Crystal record: Ti2SiN (R-3m)

The starting structure is that of Zr2CN (R-3m), with C replaced by Si and Zr replaced by Ti.

Method
We optimised the atoms and lattice with plane-wave r2SCAN in VASP, keeping the symmetry. For comparison we relaxed it with the machine-learned potential PET-OMat-S.

Computing times, on virtual CPUs of a shared server
Method | k-points | One run
r2SCAN (VASP) | 14×14×14 | not given
r2SCAN (GPAW) | 14×14×14 | 26 min on 6 CPUs
TPSS (VASP) | 14×14×14 | not given
PET-OMat-S | n/a | under 1 s on 1 CPU
One run is the wall time to compute the 4-atom cell from scratch, at fixed geometry with those k-points, plus any analysis of its bands, orbitals and charges, which differs between methods.

A machine-learned potential finds that this structure, once disturbed, distorts and gains at least 17 meV per atom. The density of states is a broadened average over interpolated bands, and can be 20% or more from the value at the Fermi level itself. The Fermi velocity is from interpolated bands, which at times puts it 10 to 20% too low. The k-mesh alone can make changes of about 3% in the density of states, so its trend here is hardly resolved.

Structure
data_Ti2SiN
_symmetry_space_group_name_H-M 'R-3m'
_symmetry_Int_Tables_number 166
_cell_length_a 2.985
_cell_length_b 2.985
_cell_length_c 19.526
_cell_angle_alpha 90
_cell_angle_beta 90
_cell_angle_gamma 120
loop_
_atom_site_label
_atom_site_fract_x
_atom_site_fract_y
_atom_site_fract_z
N1 0 0 0.5
Si1 0 0 0
Ti1 0 0 0.2261

Properties
Property | r2SCAN | PET-OMat-S
Formation energy (eV/atom) | −1.203 | −1.141
Volume per atom (Å³) | 12.55 | 12.65
Bulk modulus (GPa) | n/a | 164
Density of states at E_F (states/eV per atom) | 0.64 | n/a
Mean Fermi velocity (10⁵ m/s) | 4.2 | n/a

It has no band gap in r2SCAN, and the states at the Fermi level are mainly Ti d.

Stability
At 0 K, PET-OMat-S finds it unstable, with imaginary vibration in a supercell of 16 atoms (down to 149i cm⁻¹).